Relaxed structures: Sr3CdF8

In Sr3CdF8, every Sr atom was replaced by Mg or Zn. Each began in the structure of Sr3CdF8, and the atoms and the lattice relaxed within its symmetry.

Sr3CdF8 (Pm-3m), relaxed in revPBE+D3(BJ) (VASP):
{"group": "Pm-3m", "cell": {"a": 5.774}, "sites": [["Cd", "1a", 0, 0, 0], ["F", "8g", 0.2441, 0.2441, 0.2441], ["Sr", "3c", 0, 0.5, 0.5]]}

Mg3CdF8 (Pm-3m), unstable to distortion according to a learned potential, relaxed in PBE (Quantum ESPRESSO):
{"group": "Pm-3m", "cell": {"a": 5.143}, "sites": [["Cd", "1a", 0, 0, 0], ["F", "8g", 0.2588, 0.2588, 0.2588], ["Mg", "3c", 0, 0.5, 0.5]]}

Zn3CdF8 (Pm-3m), unstable to distortion according to a learned potential, relaxed in revPBE+D3(BJ) (VASP):
{"group": "Pm-3m", "cell": {"a": 5.187}, "sites": [["Cd", "1a", 0, 0, 0], ["F", "8g", 0.2576, 0.2576, 0.2576], ["Zn", "3c", 0, 0.5, 0.5]]}
